Computed properties of SrLaPt2Sb2 (P-3m1)

This crystal was built from BaLaPd2Sb2 (P-3m1) by replacing Ba by Sr, then replacing Pd by Pt.

We optimised the atoms and lattice with plane-wave r2SCAN in our DFT code, keeping the symmetry. For comparison we relaxed it with the hybrid HSE06 (our DFT code), PBEsol (our DFT code) and the machine-learned potential SevenNet-l3i5.

Computing times, on virtual CPUs of a shared Intel Xeon server
Method | k-points | One run
r2SCAN (our DFT code) | 9×9×4 | 79 s on 1 CPU
r2SCAN (VASP) | 9×9×4 | not given
PBEsol (our DFT code) | 9×9×4 | 60 s on 1 CPU
r2SCAN+rVV10 (our DFT code) | 9×9×4 | 67 s on 1 CPU
OFR2 (VASP) | 9×9×4 | not given
HSE12s (our DFT code) | 7×7×3 | 69 s on 4 CPUs
HSE06 (our DFT code) | 7×7×3 | 72 s on 4 CPUs
SevenNet-l3i5 | n/a | under 1 s on 1 CPU
One run is the wall time to compute the 6-atom cell from scratch, at fixed geometry with those k-points, plus any analysis of its bands, orbitals and charges, which differs between methods.

HSE06 tends to make a metal's bands too wide and its moments too large, so a GGA is often nearer to measurement. The density of states is a broadened average over interpolated bands, and can be 20% or more from the value at the Fermi level itself.

The crystal is trigonal (P-3m1). Its primitive cell in extended XYZ format, in Å:
6
Lattice="4.5347 0 0 -2.2674 3.9272 0 0 0 8.9194" pbc="T T T"
Pt 0 2.618 2.453
Pt 2.267 1.309 6.467
Sb 0 2.618 6.707
Sb 2.267 1.309 2.213
Sr 0 0 0
La 0 0 4.46

Property | Method and value
Formation energy (eV/atom) | r2SCAN gives −1.228, HSE06 gives −1.257, PBEsol gives −1.056, SevenNet-l3i5 gives −1.077
Volume per atom (Å³) | r2SCAN gives 26.47, HSE06 gives 26.31, PBEsol gives 25.61, SevenNet-l3i5 gives 26.63
Bulk modulus (GPa) | HSE06 gives 78, PBEsol gives 78, SevenNet-l3i5 gives 73
Density of states at E_F (states/eV per atom) | r2SCAN gives 0.32, HSE06 gives 0.26, PBEsol gives 0.49
Shear modulus (GPa) | PBEsol gives 28, SevenNet-l3i5 gives 20
Debye temperature from elasticity (K) | PBEsol gives 196, SevenNet-l3i5 gives 170
Highest phonon at Γ (cm⁻¹) | r2SCAN gives 185, HSE06 gives 193, PBEsol gives 191, SevenNet-l3i5 gives 161

It has no band gap in r2SCAN, and the states at the Fermi level are mainly Sb p and Pt d. It has none in HSE12s or HSE06 either.

At 0 K, r2SCAN finds no imaginary vibration at the zone centre.